Relaxed structures: In6Al

One point defect at a time was put into In6Al: Al vacancy; In interstitial; H interstitial. The perfect cell has 35 atoms. Its lattice was held, and the atoms relaxed.

In6Al (C2/m), relaxed in PBE:
{"group": "C2/m", "cell": {"a": 11.674, "b": 3.328, "c": 9.401, "beta": 91.11}, "sites": [["Al", "2b", 0, 0.5, 0], ["In", "4i", 0.0839, 0, 0.258], ["In", "4i", 0.1354, 0.5, 0.5632], ["In", "4i", 0.1915, 0, 0.8658]]}

A neutral Al vacancy in In6Al (C2/m), 35-atom cell, relaxed in PBE:
{"group": "C2/m", "cell": {"a": 11.674, "b": 16.639, "c": 9.401, "beta": 91.11}, "sites": [["Al", "4g", 0, 0.1136, 0], ["Al", "4g", 0, 0.2884, 0], ["In", "4i", 0.0929, 0, 0.24], ["In", "4i", 0.1323, 0.5, 0.569], ["In", "4i", 0.1791, 0, 0.8707], ["In", "8j", 0.0853, 0.4019, 0.2426], ["In", "8j", 0.0878, 0.1994, 0.2659], ["In", "8j", 0.1342, 0.302, 0.5605], ["In", "8j", 0.1352, 0.099, 0.5633], ["In", "8j", 0.1779, 0.4006, 0.8802], ["In", "8j", 0.195, 0.203, 0.8593]]}

A neutral In interstitial in In6Al (C2/m), 35-atom cell, relaxed in PBE:
{"group": "C2/m", "cell": {"a": 11.674, "b": 16.639, "c": 9.401, "beta": 91.11}, "sites": [["Al", "2a", 0, 0, 0], ["Al", "4g", 0, 0.2063, 0], ["Al", "4g", 0, 0.3788, 0], ["In", "2d", 0, 0.5, 0.5], ["In", "4i", 0.0936, 0.5, 0.2039], ["In", "4i", 0.1325, 0, 0.5681], ["In", "4i", 0.1788, 0.5, 0.8543], ["In", "8j", 0.082, 0.0987, 0.2506], ["In", "8j", 0.0901, 0.3017, 0.272], ["In", "8j", 0.1188, 0.1965, 0.5846], ["In", "8j", 0.1784, 0.3798, 0.5707], ["In", "8j", 0.1886, 0.1002, 0.8783], ["In", "8j", 0.1977, 0.298, 0.8688]]}

A neutral H interstitial in In6Al (C2/m), 35-atom cell, relaxed in PBE:
{"group": "C2/m", "cell": {"a": 11.674, "b": 16.639, "c": 9.401, "beta": 91.11}, "sites": [["Al", "2a", 0, 0, 0], ["Al", "4g", 0, 0.207, 0], ["Al", "4g", 0, 0.3815, 0], ["H", "2d", 0, 0.5, 0.5], ["In", "4i", 0.0913, 0.5, 0.2318], ["In", "4i", 0.1389, 0, 0.5651], ["In", "4i", 0.1795, 0.5, 0.8707], ["In", "8j", 0.0809, 0.3006, 0.2707], ["In", "8j", 0.0834, 0.0993, 0.2555], ["In", "8j", 0.135, 0.1983, 0.5657], ["In", "8j", 0.1359, 0.4018, 0.5647], ["In", "8j", 0.1865, 0.1022, 0.8711], ["In", "8j", 0.2003, 0.2987, 0.8604]]}
